Relaxed structures: MgZn5S4Te2

The amount of N in MgZn5S4Te2 was varied, by putting it in place of one S atom (site 1 of 4) in cells of 36 and 12 atoms. In each cell the atoms and the lattice relaxed.

N substituting for S (site 1 of 4) in MgZn5S4Te2 (P3m1), 8.33% N, spin-polarized, relaxed in PBEsol (GPAW):
{"group": "P31m", "cell": {"a": 6.751, "c": 19.949}, "sites": [["Mg", "3c", 0, 0.6572, 0.3377], ["N", "1a", 0, 0, 0.9487], ["S", "2b", "1/3", "2/3", 0.9541], ["S", "3c", 0, 0.3265, 0.0973], ["S", "3c", 0, 0.3342, 0.6506], ["S", "3c", 0, 0.6696, 0.8035], ["Te", "1a", 0, 0, 0.2682], ["Te", "2b", "1/3", "2/3", 0.2607], ["Te", "3c", 0, 0.6669, 0.4762], ["Zn", "1a", 0, 0, 0.1334], ["Zn", "1a", 0, 0, 0.851], ["Zn", "2b", "1/3", "2/3", 0.1202], ["Zn", "2b", "1/3", "2/3", 0.8391], ["Zn", "3c", 0, 0.2819, 0.9748], ["Zn", "3c", 0, 0.3342, 0.5373], ["Zn", "3c", 0, 0.6685, 0.6894]]}

N substituting for S (site 1 of 4) in MgZn5S4Te2 (P3m1), 25% N, spin-polarized, relaxed in PBEsol (GPAW):
12
Lattice="1.8687 -3.4883 0.085 1.8687 3.4883 -0.085 0 -0.5046 19.9024" pbc="T T T"
S 1.855 -1.423 1.947
Zn 1.855 0.862 2.467
Te 1.855 0.869 5.216
Mg 1.855 3.13 6.645
Te 3.724 -0.265 9.499
Zn 1.855 -1.494 10.773
S 1.855 -1.461 13.022
Zn 1.855 -3.71 13.871
S 1.855 -3.617 16.132
Zn 1.855 1.111 16.845
N 1.855 1.283 18.773
Zn 1.855 -2.117 19.382
